Nb3MoRu2 (P4/mmm)

The starting structure is a calculated one from the Alexandria database (agm003436295).

How was it computed?
Structure relaxed by r2SCAN in our DFT code. Relaxed separately: the hybrid HSE06 (our DFT code).

Computing times, on virtual CPUs of a shared AMD EPYC server
Method | k-points | One run
r2SCAN (our DFT code) | 11×11×4 | 36 s on 1 CPU
TM (VASP) | 11×11×4 | not given
SCAN (VASP) | 11×11×4 | not given
HSE06 (our DFT code) | 9×9×3 | 53 s on 2 CPUs
HSE12s (our DFT code) | 9×9×3 | 64 s on 2 CPUs
PBEsol+DMFT (w2dynamics) | 14×14×4 | not given
One run is the wall time to compute the 6-atom cell from scratch, at fixed geometry with those k-points, plus any analysis of its bands, orbitals and charges, which differs between methods. DMFT's k-points and times are for primitive cells, which can have fewer atoms, and one run covers its bands and all the iterations of its loop.

The plasma energy is the unscreened one, from the bands' slopes on the Fermi surface, which was sampled on a fine grid of its own, and not on the k-mesh. It is not the plasmon's energy, which is shifted by transitions between bands. Among metals that have been measured, Drude fits to optical data mostly come within 10% of such values for simple and noble metals. They are up to about 40% lower for transition metals and their compounds, and lower still for strongly correlated ones. The mean over directions is a root mean square. The resistivity is only the part that phonons cause in a perfect, ordered crystal, by the Boltzmann equation with harmonic phonons and no thermal expansion. In tests, half of 74 compounds measured 1.1 to 2 times r2SCAN's value, or 1.2 to 2.1 times PBEsol's, in part from their defects. A quarter measured more, carbides often several times as much, and a few about a third less than was computed. With a mean free path under about 3 nm a real metal's resistivity begins to saturate. That is left out, and may be why PBEsol puts titanium's and vanadium's about 25% high. Vanadium's is 60% high in r2SCAN, which makes its coupling too strong. The mean over directions is the inverse of the mean conductivity, and is near a polycrystal's value. HSE06 tends to make a metal's bands too wide and its moments too large, so a GGA is often nearer to measurement.

Where are the atoms?
The crystal is tetragonal (P4/mmm). Its primitive cell in JSON:
{"lattice_angstrom": [[3.1874, 0.0, 0.0], [0.0, 3.1874, 0.0], [0.0, 0.0, 9.5041]], "species": ["Nb", "Nb", "Nb", "Mo", "Ru", "Ru"], "fractional": [[0.0, 0.0, 0.0], [0.0, 0.0, 0.3368], [0.0, 0.0, 0.6632], [0.5, 0.5, 0.5], [0.5, 0.5, 0.1612], [0.5, 0.5, 0.8388]]}

What is known of its stability?
At 0 K, r2SCAN finds no imaginary vibration in a supercell of 192 atoms.

What does the calculation predict?
Property | r2SCAN | HSE06
Formation energy (eV/atom) | −0.259 | −0.355
Volume per atom (Å³) | 16.09 | 15.89
Resistivity from phonons at 300 K (mean over directions), in μΩ cm | 71.1 | n/a
Drude plasma energy (mean over directions), in eV | 3.74 | n/a

It has no band gap in r2SCAN, and the states at the Fermi level are mainly Nb d and Ru d. It has none in HSE06 or HSE12s either. Dynamical mean-field theory (PBEsol+DMFT in w2dynamics; U = 3.2 eV and J = 0.53 eV on Mo d; U = 3 eV and J = 0.48 eV on Nb d; U = 4.7 eV and J = 0.62 eV on Ru d) describes the paramagnet at 600 K. Such results depend on U and J. The paramagnet is a Fermi liquid. It has a mass enhancement of 1.2 and no large unscreened d moment.